Relaxed structures: Y2ScAlO6

A uniaxial stress strained Y2ScAlO6 along [0001]. Positive strain is tensile. The atoms and the rest of the lattice relaxed, so that the only stress is the imposed one.

Y2ScAlO6 (R-3), relaxed in LDA (CP2K):
{"group": "R-3", "cell": {"a": 5.412, "c": 12.84}, "sites": [["Al", "3a", 0, 0, 0], ["O", "18f", 0.0244, 0.6077, 0.7511], ["Sc", "3b", 0, 0, 0.5], ["Y", "6c", 0, 0, 0.2359]]}

Y2ScAlO6 (R-3), -1.6% uniaxial strain along [0001], relaxed in PBEsol (VASP):
{"group": "R-3", "cell": {"a": 5.479, "c": 12.831}, "sites": [["Al", "3a", 0, 0, 0], ["O", "18f", 0.0247, 0.6094, 0.7511], ["Sc", "3b", 0, 0, 0.5], ["Y", "6c", 0, 0, 0.2355]]}

Y2ScAlO6 (R-3), -1.6% uniaxial strain along [0001], relaxed in LDA (CP2K):
{"group": "R-3", "cell": {"a": 5.424, "c": 12.635}, "sites": [["Al", "3a", 0, 0, 0], ["O", "18f", 0.0239, 0.6078, 0.7509], ["Sc", "3b", 0, 0, 0.5], ["Y", "6c", 0, 0, 0.2375]]}

Y2ScAlO6 (R-3), -0.8% uniaxial strain along [0001], relaxed in PBEsol (VASP):
{"group": "R-3", "cell": {"a": 5.472, "c": 12.936}, "sites": [["Al", "3a", 0, 0, 0], ["O", "18f", 0.0249, 0.6094, 0.7512], ["Sc", "3b", 0, 0, 0.5], ["Y", "6c", 0, 0, 0.2347]]}

Y2ScAlO6 (R-3), -0.8% uniaxial strain along [0001], relaxed in LDA (CP2K):
{"group": "R-3", "cell": {"a": 5.418, "c": 12.737}, "sites": [["Al", "3a", 0, 0, 0], ["O", "18f", 0.0241, 0.6077, 0.751], ["Sc", "3b", 0, 0, 0.5], ["Y", "6c", 0, 0, 0.2368]]}

Y2ScAlO6 (R-3), +0.8% uniaxial strain along [0001], relaxed in PBEsol (VASP):
{"group": "R-3", "cell": {"a": 5.461, "c": 13.144}, "sites": [["Al", "3a", 0, 0, 0], ["O", "18f", 0.0255, 0.6095, 0.7515], ["Sc", "3b", 0, 0, 0.5], ["Y", "6c", 0, 0, 0.2327]]}

Y2ScAlO6 (R-3), +0.8% uniaxial strain along [0001], relaxed in LDA (CP2K):
{"group": "R-3", "cell": {"a": 5.406, "c": 12.943}, "sites": [["Al", "3a", 0, 0, 0], ["O", "18f", 0.0247, 0.6078, 0.7512], ["Sc", "3b", 0, 0, 0.5], ["Y", "6c", 0, 0, 0.235]]}

Y2ScAlO6 (R-3), +1.6% uniaxial strain along [0001], relaxed in PBEsol (VASP):
{"group": "R-3", "cell": {"a": 5.456, "c": 13.249}, "sites": [["Al", "3a", 0, 0, 0], ["O", "18f", 0.0257, 0.6096, 0.7517], ["Sc", "3b", 0, 0, 0.5], ["Y", "6c", 0, 0, 0.2317]]}

Y2ScAlO6 (R-3), +1.6% uniaxial strain along [0001], relaxed in LDA (CP2K):
{"group": "R-3", "cell": {"a": 5.401, "c": 13.045}, "sites": [["Al", "3a", 0, 0, 0], ["O", "18f", 0.0249, 0.6078, 0.7514], ["Sc", "3b", 0, 0, 0.5], ["Y", "6c", 0, 0, 0.234]]}

Y2ScAlO6 (R-3), +1.6% uniaxial strain along [0001], other dimensions held, relaxed in PBEsol (VASP):
{"group": "R-3", "cell": {"a": 5.467, "c": 13.249}, "sites": [["Al", "3a", 0, 0, 0], ["O", "18f", 0.026, 0.61, 0.7518], ["Sc", "3b", 0, 0, 0.5], ["Y", "6c", 0, 0, 0.2313]]}

Y2ScAlO6 (R-3), +1.6% uniaxial strain along [0001], other dimensions held, relaxed in LDA (CP2K):
{"group": "R-3", "cell": {"a": 5.412, "c": 13.045}, "sites": [["Al", "3a", 0, 0, 0], ["O", "18f", 0.0252, 0.6083, 0.7515], ["Sc", "3b", 0, 0, 0.5], ["Y", "6c", 0, 0, 0.2336]]}
